Relaxed structures: PtNi3Si4

In PtNi3Si4, one Si atom in 16 (next to 6 Ni and 2 Si) was replaced by Zn, Sn or Sb. All runs used one cell of 32 atoms, in which the atoms and the lattice relaxed.

PtNi3Si4 (P21/m), relaxed in r2SCAN:
{"group": "P2_1/m", "cell": {"a": 5.226, "b": 3.414, "c": 11.406, "beta": 90.22}, "sites": [["Ni", "2e", 0.0017, 0.25, 0.161], ["Ni", "2e", 0.0114, 0.25, 0.6501], ["Ni", "2e", 0.4923, 0.75, 0.4095], ["Pt", "2e", 0.4998, 0.75, 0.8975], ["Si", "2e", 0.1606, 0.25, 0.9579], ["Si", "2e", 0.1787, 0.25, 0.4583], ["Si", "2e", 0.3101, 0.75, 0.2226], ["Si", "2e", 0.3139, 0.75, 0.6957]]}

PtNi3Si4 (P21/m), relaxed in PBEsol:
{"group": "P2_1/m", "cell": {"a": 5.214, "b": 3.415, "c": 11.322, "beta": 90.28}, "sites": [["Ni", "2e", 0.0032, 0.25, 0.1621], ["Ni", "2e", 0.0138, 0.25, 0.6508], ["Ni", "2e", 0.4902, 0.75, 0.4105], ["Pt", "2e", 0.4984, 0.75, 0.8983], ["Si", "2e", 0.1602, 0.25, 0.9562], ["Si", "2e", 0.1788, 0.25, 0.457], ["Si", "2e", 0.3094, 0.75, 0.2218], ["Si", "2e", 0.3147, 0.75, 0.6945]]}

PtNi3Si4 (P21/m), relaxed in HSE06:
{"group": "P2_1/m", "cell": {"a": 5.242, "b": 3.399, "c": 11.315, "beta": 90.26}, "sites": [["Ni", "2e", 0.0015, 0.25, 0.1616], ["Ni", "2e", 0.0123, 0.25, 0.6509], ["Ni", "2e", 0.4919, 0.75, 0.4104], ["Pt", "2e", 0.4997, 0.25, 0.1019], ["Si", "2e", 0.1617, 0.25, 0.9564], ["Si", "2e", 0.18, 0.25, 0.4574], ["Si", "2e", 0.3095, 0.75, 0.223], ["Si", "2e", 0.3146, 0.75, 0.6947]]}

PtNi3Si4 (P21/m), relaxed in HISS:
{"group": "P2_1/m", "cell": {"a": 5.223, "b": 3.377, "c": 11.256, "beta": 90.28}, "sites": [["Ni", "2e", 0.0012, 0.25, 0.1617], ["Ni", "2e", 0.0126, 0.25, 0.6511], ["Ni", "2e", 0.492, 0.75, 0.4107], ["Pt", "2e", 0.4995, 0.25, 0.1019], ["Si", "2e", 0.1611, 0.25, 0.9566], ["Si", "2e", 0.18, 0.25, 0.4575], ["Si", "2e", 0.3095, 0.75, 0.2236], ["Si", "2e", 0.3152, 0.75, 0.6946]]}

Zn substituting for Si (next to 6 Ni and 2 Si) in PtNi3Si4 (P21/m), 1 in 16, relaxed in r2SCAN:
32
Lattice="-5.237 3.4058 0.001 5.237 3.4058 -0.001 0.0023 3.4058 -11.4434" pbc="T T T"
Si -0.839 5.96 -10.965
Si -0.832 9.366 -10.974
Pt -2.609 7.666 -10.274
Pt 2.628 7.66 -10.275
Ni 0.011 4.261 -9.612
Ni 0.011 7.659 -9.612
Si -3.598 5.96 -8.908
Si 1.618 5.96 -8.9
Si -1.64 4.228 -7.951
Si -1.64 7.692 -7.951
Ni -0.032 2.554 -7.483
Ni -0.083 5.96 -7.458
Ni -2.668 5.96 -6.78
Ni 2.504 5.96 -6.802
Si 0.909 4.25 -6.185
Si 0.909 7.671 -6.185
Si -0.956 5.96 -5.274
Zn -0.965 2.554 -5.157
Ni 2.618 4.17 -4.678
Ni -2.619 4.344 -4.677
Ni 0.118 4.405 -3.956
Ni 0.118 7.515 -3.956
Si 1.562 2.554 -3.47
Si 1.756 5.96 -3.501
Si 3.623 4.234 -2.58
Si -1.614 4.28 -2.579
Ni -0.014 2.554 -1.829
Ni 0.017 5.96 -1.803
Pt -2.596 2.554 -1.191
Pt 2.62 2.554 -1.176
Si 0.857 0.853 -0.476
Si 0.857 4.256 -0.476

Zn substituting for Si (next to 6 Ni and 2 Si) in PtNi3Si4 (P21/m), 1 in 16, relaxed in PBEsol:
32
Lattice="-5.2236 3.4072 0.0032 5.2236 3.4072 -0.0032 0.007 3.4072 -11.3554" pbc="T T T"
Si -0.832 5.963 -10.862
Si -0.823 9.37 -10.87
Pt -2.591 7.671 -10.203
Pt 2.633 7.662 -10.206
Ni 0.022 4.263 -9.525
Ni 0.022 7.662 -9.525
Si -3.59 5.963 -8.849
Si 1.615 5.963 -8.838
Si -1.638 4.23 -7.874
Si -1.638 7.696 -7.874
Ni -0.043 2.555 -7.432
Ni -0.09 5.963 -7.407
Ni -2.67 5.963 -6.718
Ni 2.494 5.963 -6.73
Si 0.908 4.249 -6.151
Si 0.908 7.676 -6.151
Si -0.952 5.963 -5.218
Zn -0.951 2.555 -5.105
Ni 2.626 4.177 -4.658
Ni -2.598 4.341 -4.655
Ni 0.13 4.397 -3.92
Ni 0.13 7.528 -3.92
Si 1.567 2.555 -3.46
Si 1.755 5.963 -3.489
Si 3.617 4.236 -2.553
Si -1.606 4.282 -2.55
Ni -0.022 2.555 -1.831
Ni 0.011 5.963 -1.801
Pt -2.596 2.555 -1.171
Pt 2.607 2.555 -1.158
Si 0.853 0.854 -0.491
Si 0.853 4.257 -0.491

Zn substituting for Si (next to 6 Ni and 2 Si) in PtNi3Si4 (P21/m), 1 in 16, relaxed in HSE06:
32
Lattice="-5.2578 3.3802 0.0031 5.2578 3.3802 -0.0031 0.0068 3.3802 -11.3951" pbc="T T T"
Si -0.846 5.915 -10.91
Si -0.835 9.296 -10.917
Pt -2.617 7.609 -10.237
Pt 2.64 7.602 -10.241
Ni 0.014 4.229 -9.565
Ni 0.014 7.602 -9.565
Si -3.609 5.915 -8.867
Si 1.62 5.915 -8.861
Si -1.648 4.195 -7.919
Si -1.648 7.636 -7.919
Ni -0.028 2.535 -7.464
Ni -0.085 5.915 -7.43
Ni 2.51 5.915 -6.771
Ni -2.675 5.915 -6.747
Si 0.929 4.22 -6.167
Si 0.929 7.611 -6.167
Si -0.968 5.915 -5.24
Zn -0.97 2.535 -5.128
Ni 2.628 4.135 -4.666
Ni -2.63 4.315 -4.663
Ni 0.126 4.377 -3.93
Ni 0.126 7.453 -3.93
Si 1.574 2.535 -3.45
Si 1.767 5.915 -3.489
Si 3.643 4.2 -2.576
Si -1.614 4.25 -2.572
Ni -0.015 2.535 -1.832
Ni 0.016 5.915 -1.79
Pt -2.607 2.535 -1.18
Pt 2.634 2.535 -1.164
Si 0.866 0.85 -0.483
Si 0.866 4.22 -0.483

Zn substituting for Si (next to 6 Ni and 2 Si) in PtNi3Si4 (P21/m), 1 in 16, relaxed in HISS:
32
Lattice="-5.2414 3.3559 0.0039 5.2414 3.3559 -0.0039 0.0085 3.3559 -11.3405" pbc="T T T"
Si -0.839 5.873 -10.862
Si -0.828 9.229 -10.866
Pt 2.632 7.548 -10.192
Pt -2.61 7.554 -10.188
Ni 0.014 4.199 -9.519
Ni 0.014 7.547 -9.519
Si -3.597 5.873 -8.816
Si 1.617 5.873 -8.811
Si -1.645 4.164 -7.881
Si -1.645 7.581 -7.881
Ni -0.027 2.517 -7.427
Ni -0.085 5.873 -7.396
Ni -2.666 5.873 -6.712
Ni 2.504 5.873 -6.735
Si 0.928 4.191 -6.136
Si 0.928 7.555 -6.136
Si -0.965 5.873 -5.215
Zn -0.965 2.517 -5.102
Ni 2.62 4.105 -4.649
Ni -2.622 4.285 -4.645
Ni 0.128 4.348 -3.909
Ni 0.128 7.398 -3.909
Si 1.767 5.873 -3.476
Si 1.574 2.517 -3.432
Si -1.609 4.219 -2.569
Si 3.632 4.17 -2.573
Ni -0.013 2.517 -1.826
Ni 0.017 5.873 -1.778
Pt -2.599 2.517 -1.175
Pt 2.629 2.517 -1.159
Si 0.86 0.846 -0.478
Si 0.86 4.188 -0.478

Sn substituting for Si (next to 6 Ni and 2 Si) in PtNi3Si4 (P21/m), 1 in 16, relaxed in r2SCAN:
32
Lattice="-5.2706 3.4323 0.004 5.2706 3.4323 -0.004 0.0086 3.4323 -11.5131" pbc="T T T"
Si -0.836 6.007 -11.023
Si -0.834 9.439 -11.031
Pt 2.648 7.727 -10.352
Pt -2.623 7.719 -10.348
Ni 0.017 4.288 -9.682
Ni 0.017 7.725 -9.682
Si -3.604 6.007 -8.979
Si 1.606 6.007 -9.017
Si -1.641 4.281 -8.052
Si -1.641 7.732 -8.052
Ni -0.012 2.574 -7.559
Ni -0.069 6.007 -7.51
Ni 2.515 6.007 -6.926
Ni -2.664 6.007 -6.832
Si 0.979 4.313 -6.275
Si 0.979 7.7 -6.275
Si -0.951 6.007 -5.322
Sn -0.981 2.574 -5.195
Ni 2.604 4.168 -4.667
Ni -2.666 4.412 -4.663
Ni 0.108 4.46 -3.964
Ni 0.108 7.553 -3.964
Si 1.735 6.007 -3.459
Si 1.584 2.574 -3.414
Si -1.617 4.327 -2.537
Si 3.654 4.254 -2.541
Ni -0.016 2.574 -1.808
Ni 0.01 6.007 -1.801
Pt -2.61 2.574 -1.186
Pt 2.63 2.574 -1.15
Si 0.855 0.854 -0.472
Si 0.855 4.294 -0.472

Sn substituting for Si (next to 6 Ni and 2 Si) in PtNi3Si4 (P21/m), 1 in 16, relaxed in PBEsol:
32
Lattice="-5.2633 3.4325 0.0056 5.2633 3.4325 -0.0056 0.0122 3.4325 -11.4118" pbc="T T T"
Si -0.831 6.007 -10.907
Si -0.828 9.439 -10.915
Pt -2.607 7.721 -10.265
Pt 2.657 7.726 -10.271
Ni 0.028 4.288 -9.583
Ni 0.028 7.726 -9.583
Si -3.6 6.007 -8.909
Si 1.606 6.007 -8.943
Si -1.642 4.281 -7.963
Si -1.642 7.733 -7.963
Ni -0.025 2.574 -7.503
Ni -0.079 6.007 -7.453
Ni -2.67 6.007 -6.76
Ni 2.505 6.007 -6.843
Si 0.976 4.311 -6.238
Si 0.976 7.703 -6.238
Si -0.951 6.007 -5.258
Sn -0.97 2.574 -5.137
Ni 2.61 4.173 -4.644
Ni -2.654 4.408 -4.639
Ni 0.123 4.452 -3.919
Ni 0.123 7.562 -3.919
Si 1.591 2.574 -3.399
Si 1.737 6.007 -3.445
Si -1.612 4.328 -2.507
Si 3.652 4.253 -2.513
Ni -0.026 2.574 -1.809
Ni 0.006 6.007 -1.796
Pt -2.613 2.574 -1.164
Pt 2.617 2.574 -1.132
Si 0.854 0.855 -0.486
Si 0.854 4.294 -0.486

Sn substituting for Si (next to 6 Ni and 2 Si) in PtNi3Si4 (P21/m), 1 in 16, relaxed in HSE06:
32
Lattice="-5.289 3.4174 0.0054 5.289 3.4174 -0.0054 0.0118 3.4174 -11.4109" pbc="T T T"
Si -0.844 5.98 -10.911
Si -0.839 9.398 -10.915
Pt -2.63 7.687 -10.262
Pt 2.659 7.692 -10.267
Ni 0.019 4.272 -9.587
Ni 0.019 7.689 -9.587
Si -3.616 5.98 -8.895
Si 1.613 5.98 -8.929
Si -1.65 4.262 -7.966
Si -1.65 7.699 -7.966
Ni -0.014 2.563 -7.504
Ni -0.075 5.98 -7.45
Ni -2.672 5.98 -6.759
Ni 2.521 5.98 -6.844
Si 0.986 4.292 -6.235
Si 0.986 7.669 -6.235
Si -0.963 5.98 -5.253
Sn -0.976 2.563 -5.146
Ni 2.614 4.164 -4.644
Ni -2.675 4.38 -4.638
Ni 0.118 4.429 -3.914
Ni 0.118 7.532 -3.914
Si 1.606 2.563 -3.4
Si 1.738 5.98 -3.441
Si 3.669 4.238 -2.526
Si -1.62 4.306 -2.52
Ni -0.014 2.563 -1.811
Ni 0.009 5.98 -1.783
Pt -2.62 2.563 -1.167
Pt 2.643 2.563 -1.137
Si 0.865 0.855 -0.483
Si 0.865 4.271 -0.483

Sn substituting for Si (next to 6 Ni and 2 Si) in PtNi3Si4 (P21/m), 1 in 16, relaxed in HISS:
32
Lattice="-5.2639 3.3974 0.0066 5.2639 3.3974 -0.0066 0.0144 3.3974 -11.3528" pbc="T T T"
Si -0.836 5.945 -10.855
Si -0.829 9.343 -10.86
Pt -2.617 7.641 -10.209
Pt 2.647 7.647 -10.215
Ni 0.019 4.247 -9.538
Ni 0.019 7.644 -9.538
Si 1.607 5.945 -8.877
Si -3.598 5.945 -8.842
Si -1.643 4.239 -7.923
Si -1.643 7.652 -7.923
Ni -0.015 2.548 -7.464
Ni -0.073 5.945 -7.413
Ni 2.513 5.945 -6.805
Ni -2.658 5.945 -6.722
Si 0.983 4.267 -6.204
Si 0.983 7.624 -6.204
Si -0.956 5.945 -5.227
Sn -0.969 2.548 -5.119
Ni 2.605 4.141 -4.624
Ni -2.659 4.352 -4.617
Ni 0.119 4.403 -3.895
Ni 0.119 7.488 -3.895
Si 1.603 2.548 -3.386
Si 1.732 5.945 -3.427
Si 3.652 4.214 -2.52
Si -1.612 4.279 -2.513
Ni -0.01 2.548 -1.804
Ni 0.009 5.945 -1.771
Pt -2.608 2.548 -1.161
Pt 2.632 2.548 -1.133
Si 0.857 0.851 -0.48
Si 0.857 4.245 -0.48

Sb substituting for Si (next to 6 Ni and 2 Si) in PtNi3Si4 (P21/m), 1 in 16, relaxed in r2SCAN:
32
Lattice="-5.2703 3.4397 0.0037 5.2703 3.4397 -0.0037 0.0079 3.4397 -11.5234" pbc="T T T"
Si -0.838 6.019 -11.036
Si -0.836 9.459 -11.035
Pt -2.626 7.731 -10.357
Pt 2.645 7.747 -10.361
Ni 0.016 4.298 -9.692
Ni 0.016 7.741 -9.692
Si -3.611 6.019 -8.985
Si 1.601 6.019 -9.033
Si -1.642 4.306 -8.072
Si -1.642 7.733 -8.072
Ni -0.022 2.58 -7.561
Ni -0.062 6.019 -7.505
Ni 2.536 6.019 -6.942
Ni -2.665 6.019 -6.832
Si 0.993 4.326 -6.291
Si 0.993 7.713 -6.291
Si -0.943 6.019 -5.313
Sb -0.983 2.58 -5.228
Ni 2.608 4.19 -4.667
Ni -2.662 4.409 -4.663
Ni 0.101 4.423 -3.973
Ni 0.101 7.616 -3.973
Si 1.69 6.019 -3.457
Si 1.611 2.58 -3.404
Si -1.616 4.334 -2.524
Si 3.654 4.265 -2.527
Ni -0.01 2.58 -1.803
Ni 0.003 6.019 -1.809
Pt -2.616 2.58 -1.189
Pt 2.632 2.58 -1.143
Si 0.851 0.853 -0.471
Si 0.851 4.306 -0.471

Sb substituting for Si (next to 6 Ni and 2 Si) in PtNi3Si4 (P21/m), 1 in 16, relaxed in PBEsol:
32
Lattice="-5.2641 3.4385 0.0051 5.2641 3.4385 -0.0051 0.011 3.4385 -11.4208" pbc="T T T"
Si -0.832 6.017 -10.92
Si -0.831 9.456 -10.919
Pt -2.611 7.73 -10.272
Pt 2.653 7.743 -10.278
Ni 0.026 4.296 -9.591
Ni 0.026 7.739 -9.591
Si 1.601 6.017 -8.957
Si -3.609 6.017 -8.913
Si -1.642 4.303 -7.981
Si -1.642 7.731 -7.981
Ni -0.036 2.579 -7.504
Ni -0.073 6.017 -7.449
Ni 2.526 6.017 -6.855
Ni -2.672 6.017 -6.758
Si 0.988 4.323 -6.254
Si 0.988 7.711 -6.254
Sb -0.969 2.579 -5.166
Si -0.943 6.017 -5.25
Ni 2.613 4.194 -4.645
Ni -2.651 4.402 -4.64
Ni 0.118 4.42 -3.928
Ni 0.118 7.615 -3.928
Si 1.615 2.579 -3.39
Si 1.698 6.017 -3.442
Si -1.611 4.333 -2.495
Si 3.653 4.264 -2.5
Ni -0.02 2.579 -1.804
Ni -0.002 6.017 -1.805
Pt -2.621 2.579 -1.167
Pt 2.62 2.579 -1.126
Si 0.849 0.853 -0.485
Si 0.849 4.304 -0.485

Sb substituting for Si (next to 6 Ni and 2 Si) in PtNi3Si4 (P21/m), 1 in 16, relaxed in HSE06:
32
Lattice="-5.2986 3.4173 0.0055 5.2986 3.4173 -0.0055 0.0119 3.4173 -11.4271" pbc="T T T"
Si -0.846 5.98 -10.934
Si -0.845 9.398 -10.927
Pt -2.638 7.684 -10.275
Pt 2.66 7.694 -10.28
Ni 0.016 4.273 -9.6
Ni 0.016 7.687 -9.6
Si -3.628 5.98 -8.904
Si 1.616 5.98 -8.942
Si -1.651 4.275 -7.991
Si -1.651 7.685 -7.991
Ni -0.018 2.563 -7.506
Ni -0.069 5.98 -7.45
Ni 2.551 5.98 -6.855
Ni -2.677 5.98 -6.762
Si 0.999 4.297 -6.253
Si 0.999 7.663 -6.253
Sb -0.974 2.563 -5.182
Si -0.957 5.98 -5.25
Ni 2.622 4.181 -4.649
Ni -2.677 4.362 -4.643
Ni 0.11 4.384 -3.927
Ni 0.11 7.577 -3.927
Si 1.636 2.563 -3.395
Si 1.696 5.98 -3.436
Si 3.673 4.241 -2.518
Si -1.626 4.302 -2.512
Ni -0.004 2.563 -1.807
Ni 0.002 5.98 -1.799
Pt -2.63 2.563 -1.17
Pt 2.649 2.563 -1.134
Si 0.863 0.851 -0.481
Si 0.863 4.275 -0.481

Sb substituting for Si (next to 6 Ni and 2 Si) in PtNi3Si4 (P21/m), 1 in 16, relaxed in HISS:
32
Lattice="-5.2797 3.3942 0.0065 5.2797 3.3942 -0.0065 0.0141 3.3942 -11.3734" pbc="T T T"
Si -0.839 5.94 -10.884
Si -0.838 9.334 -10.877
Pt -2.629 7.632 -10.225
Pt 2.651 7.642 -10.232
Ni 0.015 4.246 -9.555
Ni 0.015 7.634 -9.555
Si -3.613 5.94 -8.854
Si 1.615 5.94 -8.89
Si -1.646 4.246 -7.953
Si -1.646 7.633 -7.953
Ni -0.016 2.546 -7.47
Ni -0.068 5.94 -7.416
Ni 2.545 5.94 -6.814
Ni -2.666 5.94 -6.727
Si 0.995 4.269 -6.223
Si 0.995 7.611 -6.223
Sb -0.965 2.546 -5.159
Si -0.952 5.94 -5.227
Ni 2.614 4.158 -4.633
Ni -2.666 4.328 -4.626
Ni 0.11 4.353 -3.908
Ni 0.11 7.527 -3.908
Si 1.637 2.546 -3.382
Si 1.69 5.94 -3.419
Si 3.659 4.214 -2.514
Si -1.621 4.272 -2.508
Ni 0 2.546 -1.801
Ni 0.003 5.94 -1.79
Pt -2.62 2.546 -1.164
Pt 2.642 2.546 -1.131
Si 0.857 0.846 -0.478
Si 0.857 4.245 -0.478
